Relaxed structures: Pb5CdSe3Te3

In Pb5CdSe3Te3, every Cd atom was replaced by Mg or Hg. Each began in the structure of Pb5CdSe3Te3, and the atoms and the lattice relaxed within its symmetry.

Pb5CdSe3Te3 (P3m1), relaxed in HSE06 (VASP):
{"group": "P3m1", "cell": {"a": 4.426, "c": 21.674}, "sites": [["Cd", "1a", 0, 0, 0.0819], ["Pb", "1a", 0, 0, 0.5921], ["Pb", "1b", "1/3", "2/3", 0.23], ["Pb", "1b", "1/3", "2/3", 0.7522], ["Pb", "1c", "2/3", "1/3", 0.411], ["Pb", "1c", "2/3", "1/3", 0.9336], ["Se", "1b", "1/3", "2/3", 0.0143], ["Se", "1c", "2/3", "1/3", 0.1489], ["Se", "1c", "2/3", "1/3", 0.6718], ["Te", "1a", 0, 0, 0.3204], ["Te", "1a", 0, 0, 0.8427], ["Te", "1b", "1/3", "2/3", 0.5012]]}

Pb5CdSe3Te3 (P3m1), relaxed in PBEsol (GPAW):
{"group": "P3m1", "cell": {"a": 4.373, "c": 21.37}, "sites": [["Cd", "1a", 0, 0, 0.0818], ["Pb", "1a", 0, 0, 0.5924], ["Pb", "1b", "1/3", "2/3", 0.2292], ["Pb", "1b", "1/3", "2/3", 0.7526], ["Pb", "1c", "2/3", "1/3", 0.4104], ["Pb", "1c", "2/3", "1/3", 0.9342], ["Se", "1b", "1/3", "2/3", 0.0152], ["Se", "1c", "2/3", "1/3", 0.1481], ["Se", "1c", "2/3", "1/3", 0.6719], ["Te", "1a", 0, 0, 0.3198], ["Te", "1a", 0, 0, 0.8432], ["Te", "1b", "1/3", "2/3", 0.5012]]}

Pb5MgSe3Te3 (P3m1), relaxed in HSE06 (VASP):
{"group": "P3m1", "cell": {"a": 4.395, "c": 21.734}, "sites": [["Mg", "1a", 0, 0, 0.0818], ["Pb", "1a", 0, 0, 0.592], ["Pb", "1b", "1/3", "2/3", 0.2284], ["Pb", "1b", "1/3", "2/3", 0.753], ["Pb", "1c", "2/3", "1/3", 0.4101], ["Pb", "1c", "2/3", "1/3", 0.9351], ["Se", "1b", "1/3", "2/3", 0.0179], ["Se", "1c", "2/3", "1/3", 0.1455], ["Se", "1c", "2/3", "1/3", 0.6723], ["Te", "1a", 0, 0, 0.3192], ["Te", "1a", 0, 0, 0.844], ["Te", "1b", "1/3", "2/3", 0.5008]]}

Pb5MgSe3Te3 (P3m1), relaxed in PBEsol (GPAW):
{"group": "P3m1", "cell": {"a": 4.352, "c": 21.451}, "sites": [["Mg", "1a", 0, 0, 0.0817], ["Pb", "1a", 0, 0, 0.5923], ["Pb", "1b", "1/3", "2/3", 0.2286], ["Pb", "1b", "1/3", "2/3", 0.7527], ["Pb", "1c", "2/3", "1/3", 0.4103], ["Pb", "1c", "2/3", "1/3", 0.9346], ["Se", "1b", "1/3", "2/3", 0.0176], ["Se", "1c", "2/3", "1/3", 0.1457], ["Se", "1c", "2/3", "1/3", 0.6722], ["Te", "1a", 0, 0, 0.3194], ["Te", "1a", 0, 0, 0.8437], ["Te", "1b", "1/3", "2/3", 0.5011]]}

Pb5MgSe3Te3 (P3m1), relaxed in r2SCAN (VASP):
{"group": "P3m1", "cell": {"a": 4.404, "c": 21.819}, "sites": [["Mg", "1a", 0, 0, 0.0818], ["Pb", "1a", 0, 0, 0.5922], ["Pb", "1b", "1/3", "2/3", 0.2285], ["Pb", "1b", "1/3", "2/3", 0.7529], ["Pb", "1c", "2/3", "1/3", 0.4102], ["Pb", "1c", "2/3", "1/3", 0.9349], ["Se", "1b", "1/3", "2/3", 0.0179], ["Se", "1c", "2/3", "1/3", 0.1454], ["Se", "1c", "2/3", "1/3", 0.6723], ["Te", "1a", 0, 0, 0.3193], ["Te", "1a", 0, 0, 0.8439], ["Te", "1b", "1/3", "2/3", 0.501]]}

Pb5MgSe3Te3 (P3m1), held on the lattice of Pb5CdSe3Te3, relaxed in HSE06 (VASP):
{"group": "P3m1", "cell": {"a": 4.426, "c": 21.673}, "sites": [["Mg", "1a", 0, 0, 0.0819], ["Pb", "1a", 0, 0, 0.592], ["Pb", "1b", "1/3", "2/3", 0.2284], ["Pb", "1b", "1/3", "2/3", 0.7529], ["Pb", "1c", "2/3", "1/3", 0.4101], ["Pb", "1c", "2/3", "1/3", 0.9351], ["Se", "1b", "1/3", "2/3", 0.0178], ["Se", "1c", "2/3", "1/3", 0.1456], ["Se", "1c", "2/3", "1/3", 0.6722], ["Te", "1a", 0, 0, 0.3193], ["Te", "1a", 0, 0, 0.844], ["Te", "1b", "1/3", "2/3", 0.5008]]}

Pb5MgSe3Te3 (P3m1), held on the lattice of Pb5CdSe3Te3, relaxed in PBEsol (GPAW):
{"group": "P3m1", "cell": {"a": 4.373, "c": 21.371}, "sites": [["Mg", "1a", 0, 0, 0.0817], ["Pb", "1a", 0, 0, 0.5924], ["Pb", "1b", "1/3", "2/3", 0.2286], ["Pb", "1b", "1/3", "2/3", 0.7527], ["Pb", "1c", "2/3", "1/3", 0.4102], ["Pb", "1c", "2/3", "1/3", 0.9348], ["Se", "1b", "1/3", "2/3", 0.0177], ["Se", "1c", "2/3", "1/3", 0.1456], ["Se", "1c", "2/3", "1/3", 0.6722], ["Te", "1a", 0, 0, 0.3193], ["Te", "1a", 0, 0, 0.8437], ["Te", "1b", "1/3", "2/3", 0.5011]]}

Pb5MgSe3Te3 (P3m1), held on the lattice of Pb5CdSe3Te3, relaxed in r2SCAN (VASP):
{"group": "P3m1", "cell": {"a": 4.436, "c": 21.729}, "sites": [["Mg", "1a", 0, 0, 0.0818], ["Pb", "1a", 0, 0, 0.5923], ["Pb", "1b", "1/3", "2/3", 0.2286], ["Pb", "1b", "1/3", "2/3", 0.7528], ["Pb", "1c", "2/3", "1/3", 0.4103], ["Pb", "1c", "2/3", "1/3", 0.9348], ["Se", "1b", "1/3", "2/3", 0.0178], ["Se", "1c", "2/3", "1/3", 0.1454], ["Se", "1c", "2/3", "1/3", 0.6722], ["Te", "1a", 0, 0, 0.3193], ["Te", "1a", 0, 0, 0.8438], ["Te", "1b", "1/3", "2/3", 0.5011]]}
